Tetragonal LiPd2AsO4 from first principles

This crystal was built from LiPd2BiO4 (P4/nmm) by replacing Bi by As.

Method
The geometry is from PBE (Quantum ESPRESSO, 45 Ry cutoff) under symmetry constraints. Single-point runs followed with the hybrid PBE0@PBE (GPAW) and r2SCAN (VASP). Values from the machine-learned potential SevenNet-0 follow a separate relaxation.

Computing times, on virtual CPUs of a shared server
Method | k-points | One run
PBE (Quantum ESPRESSO) | 4×4×6 | 2.3 min on 4 CPUs
r2SCAN (VASP) | 4×4×6 | not given
PBE0@PBE (GPAW) | 2×2×4 | not given
SevenNet-0 | n/a | under 1 s on 1 CPU
One run is the wall time to compute the 16-atom cell from scratch, at fixed geometry with those k-points, plus any analysis of its bands, orbitals and charges, which differs between methods.

Structure
The crystal is tetragonal (P4/nmm). Its primitive cell in fractional coordinates:
a, b, c = 6.84, 6.84, 4.456 Å; α, β, γ = 90°, 90°, 90°
Li 0 0 0.5
Li 0.5 0.5 0.5
O 0.2372 0 0.7554
O 0 0.7628 0.2446
O 0.7628 0 0.7554
O 0.2628 0.5 0.2446
O 0 0.2372 0.2446
O 0.5 0.2628 0.7554
O 0.7372 0.5 0.2446
O 0.5 0.7372 0.7554
Pd 0.25 0.25 0
Pd 0.25 0.75 0
Pd 0.75 0.75 0
Pd 0.75 0.25 0
As 0 0.5 0.4427
As 0.5 0 0.5573

Li has 4 O at 1.98 Å; As has 4 O at 2.00 Å; Pd has 4 O at 2.03 Å.

Properties
Property | Method and value
Band gap (eV) | PBE gives 0.62, PBE0@PBE gives 2.68, r2SCAN gives 0.89
Formation energy (eV/atom) | PBE gives −0.966, SevenNet-0 gives −0.991
Volume per atom (Å³) | PBE gives 13.03, SevenNet-0 gives 12.99
Harmonic-mean electron mass (m_e) | PBE gives 0.557
Harmonic-mean hole mass (m_e) | PBE gives 1.11

In PBE the gap is indirect; the valence edge is mainly Pd d and O p.

Stability
At 0 K, SevenNet-0 finds almost no stiffness against one strain.